Relaxed structures: CdS

In CdS, a fraction x of the Cd atoms was replaced by Zn. Every composition used one cell of 8 atoms with 4 of these sites, and the atoms and the lattice relaxed.

CdS (F-43m), relaxed in PBEsol+D3(BJ) (SIESTA):
{"group": "F-43m", "cell": {"a": 5.751}, "sites": [["Cd", "4a", 0, 0, 0], ["S", "4c", 0.25, 0.25, 0.25]]}

ZnCdS2 (P-4m2), relaxed in r2SCAN+D3(BJ) (GPAW):
{"group": "P-4m2", "cell": {"a": 3.926, "c": 5.677}, "sites": [["Cd", "1c", 0.5, 0.5, 0.5], ["S", "2g", 0, 0.5, 0.7765], ["Zn", "1a", 0, 0, 0]]}

ZnCdS2 (P-4m2), relaxed in PBEsol+D3(BJ) (SIESTA):
{"group": "P-4m2", "cell": {"a": 3.888, "c": 5.57}, "sites": [["Cd", "1c", 0.5, 0.5, 0.5], ["S", "2g", 0, 0.5, 0.7757], ["Zn", "1a", 0, 0, 0]]}

ZnS (F-43m), relaxed in PBEsol+D3(BJ) (SIESTA):
{"group": "F-43m", "cell": {"a": 5.299}, "sites": [["S", "4c", 0.25, 0.25, 0.25], ["Zn", "4a", 0, 0, 0]]}
